Crystal record: Ba4SnBr10 (I4/m)

This crystal was modelled from Ba4SnF10 (I4/m) by replacing F by Br.

VASP relaxed the cell in HSE06, with PBE PAW potentials (Br, Sn_d, Ba_sv_GW), a 520 eV cutoff, Gaussian smearing of 0.02 eV, 25% exact exchange screened at 0.2 1/Å, and energies, forces and stresses corrected to twice the k-points along each axis by r2SCAN's change. A copy was also relaxed with r2SCAN (VASP) and the machine-learned potential PET-MAD-S 1.6.

Computing times, on virtual CPUs of a shared Intel Xeon server
Method | k-points | One run
HSE06 (VASP) | 2×2×2 | 6 min on 12 CPUs
r2SCAN (VASP) | 4×4×4 | 5.5 min on 16 CPUs
SCAN (VASP) | 4×4×4 | 12 min on 6 CPUs
M06-SX (VASP) | 2×2×2 | 7.7 min on 8 CPUs
PET-MAD-S 1.6 | n/a | under 1 s on 1 CPU
One run is the wall time to compute the 15-atom cell from scratch, at fixed geometry with those k-points, plus any analysis of its bands, orbitals and charges, which differs between methods. Semilocal runs correct the energies, forces and stresses of HSE06 (VASP) for a coarse k-mesh, and a single run's time leaves them out.

The formation energy's elemental references include the Br2 molecule. The HSE06 k-mesh is coarse, which can put its gap about 0.05 eV off.

{"space_group": "I4/m (No. 87)", "abc_angstrom": [12.064, 12.064, 7.637], "angles": [90, 90, 90], "sites": [["Br", "4d", 0, 0.5, 0.25], ["Br", "16i", 0.0976, 0.1938, 0.2418], ["Sn", "2a", 0, 0, 0], ["Ba", "8h", 0.2022, 0.3996, 0]]}

Ba has 8 Br at 3.32 to 3.34 Å; Sn has 8 Br at 3.20 Å.

Property | HSE06 | r2SCAN | PET-MAD-S 1.6
Band gap (eV) | 4.42 | 3.87 | n/a
Formation energy (eV/atom) | −2.161 | −2.301 | −2.327
Volume per atom (Å³) | 37.05 | 37.02 | 36.81
Bulk modulus (GPa) | n/a | n/a | 29
Harmonic-mean electron mass (m_e) | 1.369 | 1.426 | n/a
Harmonic-mean hole mass (m_e) | 1.78 | 1.82 | n/a

In HSE06 the gap is indirect; the conduction edge is mainly Sn p.

At 0 K, PET-MAD-S 1.6 finds a vibration that is very soft or unstable.